Relaxed structures: LaCuSi

In LaCuSi, every La atom was replaced by Na, Ag or Cd. Each began in the structure of LaCuSi, and the atoms and the lattice relaxed within its symmetry.

LaCuSi (P63/mmc), relaxed in PBE (SIESTA):
{"group": "P6_3/mmc", "cell": {"a": 4.25, "c": 8.297}, "sites": [["Cu", "2d", "1/3", "2/3", 0.75], ["La", "2a", 0, 0, 0], ["Si", "2c", "1/3", "2/3", 0.25]]}

AgCuSi (P63/mmc), unstable to distortion according to a learned potential, relaxed in PBE (SIESTA):
{"group": "P6_3/mmc", "cell": {"a": 4.273, "c": 5.763}, "sites": [["Ag", "2a", 0, 0, 0], ["Cu", "2d", "1/3", "2/3", 0.75], ["Si", "2c", "1/3", "2/3", 0.25]]}

CdCuSi (P63/mmc), relaxed in PBE (SIESTA):
{"group": "P6_3/mmc", "cell": {"a": 4.138, "c": 7.011}, "sites": [["Cd", "2a", 0, 0, 0], ["Cu", "2d", "1/3", "2/3", 0.75], ["Si", "2c", "1/3", "2/3", 0.25]]}
